Relaxed structures: AgGaS2

A uniaxial stress strained AgGaS2 along [11-20]. Positive strain is tensile. The atoms and the rest of the lattice relaxed, so that the only stress is the imposed one.

AgGaS2 (P3m1), unstable to distortion according to a learned potential, relaxed in LDA (our DFT code):
{"group": "P3m1", "cell": {"a": 3.511, "c": 6.67}, "sites": [["Ag", "1a", 0, 0, 0.0049], ["Ga", "1b", "1/3", "2/3", 0.4648], ["S", "1a", 0, 0, 0.6509], ["S", "1c", "2/3", "1/3", 0.2444]]}

AgGaS2 (P3m1), unstable to distortion according to a learned potential, relaxed in SCAN+rVV10 (VASP):
{"group": "P3m1", "cell": {"a": 3.545, "c": 6.802}, "sites": [["Ag", "1a", 0, 0, 0.0018], ["Ga", "1b", "1/3", "2/3", 0.4641], ["S", "1a", 0, 0, 0.6489], ["S", "1c", "2/3", "1/3", 0.2502]]}

AgGaS2 (P3m1), -3% uniaxial strain along [11-20], relaxed in HSE06 (our DFT code):
{"group": "Cm", "cell": {"a": 6.676, "b": 3.468, "c": 6.81, "beta": 92.95}, "sites": [["Ag", "2a", 0.0072, 0, 0.9954], ["Ga", "2a", 0.2037, 0.5, 0.5278], ["S", "2a", 0.0055, 0, 0.3544], ["S", "2a", 0.2836, 0, 0.7574]]}

AgGaS2 (P3m1), -3% uniaxial strain along [11-20], relaxed in PBEsol (VASP):
{"group": "Cm", "cell": {"a": 6.255, "b": 3.437, "c": 6.768, "beta": 91.16}, "sites": [["Ag", "2a", 0.0162, 0, 0.9972], ["Ga", "2a", 0.1694, 0.5, 0.5344], ["S", "2a", 0.3201, 0, 0.7542], ["S", "2a", 0.4943, 0.5, 0.3491]]}

AgGaS2 (P3m1), -3% uniaxial strain along [11-20], relaxed in r2SCAN (our DFT code):
{"group": "Cm", "cell": {"a": 6.632, "b": 3.462, "c": 6.803, "beta": 93.25}, "sites": [["Ag", "2a", 0.0096, 0, 0.996], ["Ga", "2a", 0.201, 0.5, 0.5278], ["S", "2a", 0.0029, 0, 0.3525], ["S", "2a", 0.2865, 0, 0.7586]]}

AgGaS2 (P3m1), -3% uniaxial strain along [11-20], relaxed in LDA (our DFT code):
{"group": "Cm", "cell": {"a": 6.429, "b": 3.406, "c": 6.64, "beta": 92.85}, "sites": [["Ag", "2a", 0.0085, 0, 0.9937], ["Ga", "2a", 0.1935, 0.5, 0.5288], ["S", "2a", 0.0017, 0, 0.349], ["S", "2a", 0.2964, 0, 0.7634]]}

AgGaS2 (P3m1), -1.5% uniaxial strain along [11-20], relaxed in HSE06 (our DFT code):
{"group": "Cm", "cell": {"a": 6.624, "b": 3.522, "c": 6.803, "beta": 92.89}, "sites": [["Ag", "2a", 0.0089, 0, 0.9956], ["Ga", "2a", 0.2006, 0.5, 0.5288], ["S", "2a", 0.0043, 0, 0.3547], ["S", "2a", 0.2863, 0, 0.756]]}

AgGaS2 (P3m1), -1.5% uniaxial strain along [11-20], relaxed in PBEsol (VASP):
{"group": "Cm", "cell": {"a": 6.188, "b": 3.491, "c": 6.759, "beta": 90.57}, "sites": [["Ag", "2a", 0.0085, 0, 0.9964], ["Ga", "2a", 0.1673, 0.5, 0.5352], ["S", "2a", 0.3271, 0, 0.7539], ["S", "2a", 0.497, 0.5, 0.3496]]}

AgGaS2 (P3m1), -1.5% uniaxial strain along [11-20], relaxed in r2SCAN (our DFT code):
{"group": "Cm", "cell": {"a": 6.269, "b": 3.516, "c": 6.85, "beta": 91.16}, "sites": [["Ag", "2a", 0.0172, 0, 0.999], ["Ga", "2a", 0.1681, 0.5, 0.5349], ["S", "2a", 0.3203, 0, 0.749], ["S", "2a", 0.4944, 0.5, 0.3521]]}

AgGaS2 (P3m1), -1.5% uniaxial strain along [11-20], relaxed in LDA (our DFT code):
{"group": "Cm", "cell": {"a": 6.129, "b": 3.458, "c": 6.684, "beta": 90.49}, "sites": [["Ag", "2a", 0.0075, 0, 0.9957], ["Ga", "2a", 0.1673, 0.5, 0.535], ["S", "2a", 0.3279, 0, 0.7556], ["S", "2a", 0.4973, 0.5, 0.3487]]}

AgGaS2 (P3m1), -1.5% uniaxial strain along [11-20], relaxed in SCAN+rVV10 (VASP):
{"group": "Cm", "cell": {"a": 6.536, "b": 3.491, "c": 6.758, "beta": 93.1}, "sites": [["Ag", "2a", 0.0079, 0, 0.9961], ["Ga", "2a", 0.1994, 0.5, 0.5282], ["S", "2a", 0.0032, 0, 0.3515], ["S", "2a", 0.2895, 0, 0.7591]]}

AgGaS2 (P3m1), +1.5% uniaxial strain along [11-20], relaxed in HSE06 (our DFT code):
{"group": "Cm", "cell": {"a": 6.142, "b": 3.629, "c": 6.845, "beta": 90.59}, "sites": [["Ag", "2a", 0.016, 0, 0.9982], ["Ga", "2a", 0.3325, 0, 0.5355], ["S", "2a", 0.1547, 0.5, 0.7469], ["S", "2a", 0.4968, 0.5, 0.3543]]}

AgGaS2 (P3m1), +1.5% uniaxial strain along [11-20], relaxed in r2SCAN (our DFT code):
{"group": "Cm", "cell": {"a": 6.135, "b": 3.623, "c": 6.832, "beta": 90.68}, "sites": [["Ag", "2a", 0.0128, 0, 0.9978], ["Ga", "2a", 0.3326, 0, 0.5354], ["S", "2a", 0.1582, 0.5, 0.7492], ["S", "2a", 0.4964, 0.5, 0.3527]]}

AgGaS2 (P3m1), +1.5% uniaxial strain along [11-20], relaxed in SCAN+rVV10 (VASP):
{"group": "Cm", "cell": {"a": 6.114, "b": 3.597, "c": 6.785, "beta": 90.0}, "sites": [["Ag", "2a", 0, 0, 0.0023], ["Ga", "2a", 0.338, 0, 0.4648], ["S", "2a", 0.0017, 0, 0.6485], ["S", "2a", 0.1602, 0.5, 0.2494]]}

AgGaS2 (P3m1), +3% uniaxial strain along [11-20], relaxed in HSE06 (our DFT code):
{"group": "Cm", "cell": {"a": 6.114, "b": 3.683, "c": 6.83, "beta": 90.75}, "sites": [["Ag", "2a", 0.0276, 0, 0.9983], ["Ga", "2a", 0.3316, 0, 0.5347], ["S", "2a", 0.1451, 0.5, 0.7475], ["S", "2a", 0.4958, 0.5, 0.3545]]}

AgGaS2 (P3m1), +3% uniaxial strain along [11-20], relaxed in PBEsol (VASP):
{"group": "Cm", "cell": {"a": 6.065, "b": 3.65, "c": 6.707, "beta": 90.95}, "sites": [["Ag", "2a", 0.0164, 0, 0.9947], ["Ga", "2a", 0.333, 0, 0.5348], ["S", "2a", 0.1555, 0.5, 0.7551], ["S", "2a", 0.4951, 0.5, 0.3504]]}

AgGaS2 (P3m1), +3% uniaxial strain along [11-20], relaxed in r2SCAN (our DFT code):
{"group": "Cm", "cell": {"a": 6.103, "b": 3.676, "c": 6.811, "beta": 91.12}, "sites": [["Ag", "2a", 0.0218, 0, 0.9975], ["Ga", "2a", 0.3322, 0, 0.5348], ["S", "2a", 0.1517, 0.5, 0.75], ["S", "2a", 0.4944, 0.5, 0.3527]]}

AgGaS2 (P3m1), +3% uniaxial strain along [11-20], relaxed in LDA (our DFT code):
{"group": "Cm", "cell": {"a": 6.011, "b": 3.616, "c": 6.629, "beta": 90.87}, "sites": [["Ag", "2a", 0.0142, 0, 0.994], ["Ga", "2a", 0.3335, 0, 0.5346], ["S", "2a", 0.1569, 0.5, 0.7569], ["S", "2a", 0.4955, 0.5, 0.3496]]}

AgGaS2 (P3m1), +3% uniaxial strain along [11-20], relaxed in SCAN+rVV10 (VASP):
{"group": "Cm", "cell": {"a": 6.081, "b": 3.65, "c": 6.76, "beta": 91.21}, "sites": [["Ag", "2a", 0.017, 0, 0.9972], ["Ga", "2a", 0.3305, 0, 0.535], ["S", "2a", 0.1587, 0.5, 0.7512], ["S", "2a", 0.4939, 0.5, 0.3515]]}

AgGaS2 (P3m1), +3% uniaxial strain along [11-20], other dimensions held, relaxed in HSE06 (our DFT code):
{"group": "Cm", "cell": {"a": 6.193, "b": 3.683, "c": 6.856, "beta": 90.0}, "sites": [["Ag", "2a", 0.0301, 0, 0.0008], ["Ga", "2a", 0.3313, 0, 0.4654], ["S", "2a", 0.1402, 0.5, 0.254], ["S", "2a", 0.4984, 0.5, 0.6447]]}

AgGaS2 (P3m1), +3% uniaxial strain along [11-20], other dimensions held, relaxed in PBEsol (VASP):
{"group": "Cm", "cell": {"a": 6.138, "b": 3.65, "c": 6.746, "beta": 90.0}, "sites": [["Ag", "2a", 0.0094, 0, 0.0055], ["Ga", "2a", 0.3349, 0, 0.4651], ["S", "2a", 0.1559, 0.5, 0.2456], ["S", "2a", 0.4998, 0.5, 0.6488]]}

AgGaS2 (P3m1), +3% uniaxial strain along [11-20], other dimensions held, relaxed in r2SCAN (our DFT code):
{"group": "Cm", "cell": {"a": 6.182, "b": 3.676, "c": 6.847, "beta": 90.0}, "sites": [["Ag", "2a", 0.0184, 0, 0.0023], ["Ga", "2a", 0.3335, 0, 0.4651], ["S", "2a", 0.1491, 0.5, 0.2513], ["S", "2a", 0.4989, 0.5, 0.6463]]}

AgGaS2 (P3m1), +3% uniaxial strain along [11-20], other dimensions held, relaxed in LDA (our DFT code):
{"group": "Cm", "cell": {"a": 6.081, "b": 3.616, "c": 6.67, "beta": 90.0}, "sites": [["Ag", "2a", 0.0073, 0, 0.0062], ["Ga", "2a", 0.3352, 0, 0.4653], ["S", "2a", 0.1576, 0.5, 0.2437], ["S", "2a", 0.4999, 0.5, 0.6497]]}

AgGaS2 (P3m1), +3% uniaxial strain along [11-20], other dimensions held, relaxed in SCAN+rVV10 (VASP):
{"group": "Cm", "cell": {"a": 6.138, "b": 3.65, "c": 6.807, "beta": 90.0}, "sites": [["Ag", "2a", 0.0237, 0, 0.0009], ["Ga", "2a", 0.3313, 0, 0.4659], ["S", "2a", 0.1485, 0.5, 0.2505], ["S", "2a", 0.4965, 0.5, 0.6477]]}
